Crystal record: TaNbFe4Pt2 (P4/mmm)

TaNbFe4Pt2 was modelled from TaFe2Pt (P4/mmm) by making a 1 + 1 superlattice of Ta and Nb (001) planes.

Method
The geometry is from PBEsol (VASP, 450 eV cutoff) under symmetry constraints. Single-point runs followed with r2SCAN+SOC (VASP).

Computing times, on virtual CPUs of a shared Intel Xeon server
Method | k-points | One run
PBEsol (VASP) | 9×9×5 | not given
r2SCAN+SOC (VASP) | 9×9×5 | not given
MGGAC (VASP) | 9×9×5 | not given
r2SCAN (GPAW) | 9×9×5 | 4.5 min on 8 CPUs
PBEsol+DMFT (w2dynamics) | 10×10×6 | not given
One run is the wall time to compute the 8-atom cell from scratch, at fixed geometry with those k-points, plus any analysis of its bands, orbitals and charges, which differs between methods. DMFT's k-points and times are for primitive cells, which can have fewer atoms, and one run covers its bands and all the iterations of its loop.

The anisotropy is the energy with the spins across an axis, as a mean over such directions, less that with them along it. Here that axis is the crystal's main axis of symmetry. It is the spin-orbit part alone, with no dipolar or shape energy, for a perfectly ordered crystal at 0 K, from the magnetic force theorem on a finer k-mesh than the one listed (in the first method, 17×17×9). In tests on 17 metals, PBEsol gave the measured sign for 16, but came within a factor of two for only 10. Bulk TaNbFe4Pt2 (1 + 1 superlattice) was computed with parallel spins. At its relaxed geometry under PBEsol, one antiparallel start ends about 25 meV per magnetic atom higher, and no other order was tried.

Structure
data_TaNbFe4Pt2
_symmetry_space_group_name_H-M 'P4/mmm'
_symmetry_Int_Tables_number 123
_cell_length_a 3.809
_cell_length_b 3.809
_cell_length_c 7.306
_cell_angle_alpha 90
_cell_angle_beta 90
_cell_angle_gamma 90
loop_
_atom_site_label
_atom_site_fract_x
_atom_site_fract_y
_atom_site_fract_z
Fe1 0 0.5 0.2497
Nb1 0 0 0
Ta1 0 0 0.5
Pt1 0.5 0.5 0
Pt2 0.5 0.5 0.5

Stability
At 0 K, the machine-learned potential PET-OMat-S finds no imaginary vibration in a supercell of 32 atoms.

Properties
Formation energy (eV/atom): PBEsol gives −0.328
Spin moment per atom (μB): PBEsol gives 0.68, r2SCAN+SOC gives 0.73
Volume per atom (Å³): PBEsol gives 13.25
Magnetocrystalline anisotropy (positive for an easy axis), in meV/atom: PBEsol gives 0.478

It has no band gap in PBEsol, and the states at the Fermi level are mainly Fe d. LDA in the program GPAW has no result, as it didn't converge within the allowed steps. Dynamical mean-field theory (PBEsol+DMFT in w2dynamics; U = 6.6 eV and J = 0.82 eV on Fe d; U = 3 eV and J = 0.48 eV on Nb d) describes the paramagnet at 600 K. Such results depend on U and J. The paramagnet is a Fermi liquid. It has a mass enhancement of 2.0 and unscreened d moments of up to 0.8 μB.